Tetragonal LaTiO from first principles

LaTiO was modelled from ScTiO (P4/nmm) by replacing Sc by La.

How was it computed?
r2SCAN: meta-GGA DFT (our DFT code), gave the structure
HSE06: hybrid DFT (our DFT code), relaxed for itself
PBEsol: plane-wave DFT (VASP), relaxed for itself

Computing times, on virtual CPUs of a shared AMD EPYC server
Method | k-points | One run
r2SCAN (our DFT code) | 13×13×5 | 85 s on 1 CPU
r2SCAN (VASP) | 13×13×5 | not given
PBEsol (VASP) | 13×13×5 | not given
LAK (VASP) | 13×13×5 | not given
HSE06 (our DFT code) | 11×11×4 | 51 s on 8 CPUs
PBEsol+DMFT (w2dynamics) | 12×12×6 | not given
One run is the wall time to compute the 6-atom cell from scratch, at fixed geometry with those k-points, plus any analysis of its bands, orbitals and charges, which differs between methods. DMFT's k-points and times are for primitive cells, which can have fewer atoms, and one run covers its bands and all the iterations of its loop.

r2SCAN tends to overstate a metal's moments. HSE06 tends to make a metal's bands too wide and its moments too large, so a GGA is often nearer to measurement. The density of states is a broadened average over interpolated bands, and can be 20% or more from the value at the Fermi level itself. Bulk LaTiO was computed with parallel spins. At its relaxed geometry under PBEsol, the lower of two antiparallel starts ends within 15 meV per magnetic atom, so the true order is left open. That test may not hold for r2SCAN, which finds much larger moments.

Where are the atoms?
Tetragonal, P4/nmm (No. 129, origin choice 1), with a = 3.634 Å, c = 8.145 Å
O 2c (0, 1/2, 0.172)
La 2c (1/2, 0, 0.158)
Ti 2c (0, 1/2, 0.423)

What does the calculation predict?
Property | r2SCAN | HSE06 | PBEsol
Formation energy (eV/atom) | −1.962 | −1.872 | −1.868
Spin moment per atom (μB) | 0.38 | 0.35 | 0.29
Volume per atom (Å³) | 17.93 | 17.86 | 17.27
Bulk modulus (GPa) | n/a | 106 | n/a
Density of states at E_F (states/eV per atom) | 0.73 | 0.43 | 1.09

It has no band gap in r2SCAN, and the states at the Fermi level are mainly Ti d and La d. It has none in HSE06 either. All-electron LDA in the program FLEUR disagrees on the spin moment per atom, giving 0.00 μB. Local-orbital BLYP in the program SIESTA disagrees on the spin moment per atom, giving 0.12 μB. OFR2 in the program VASP has no result, as it failed a test of convergence. Dynamical mean-field theory (PBEsol+DMFT in w2dynamics; U = 4.6 eV and J = 0.57 eV on Ti d; a static U of 8 eV on O p; no 4f states) describes the paramagnet at 600 K. Such results depend on U and J, and some true Mott insulators stay metals. The paramagnet is a Fermi liquid. It has a mass enhancement of 1.4 and no large unscreened d moment.

What is known of its stability?
At 0 K, rVV10 in our DFT code finds no imaginary vibration at the zone centre.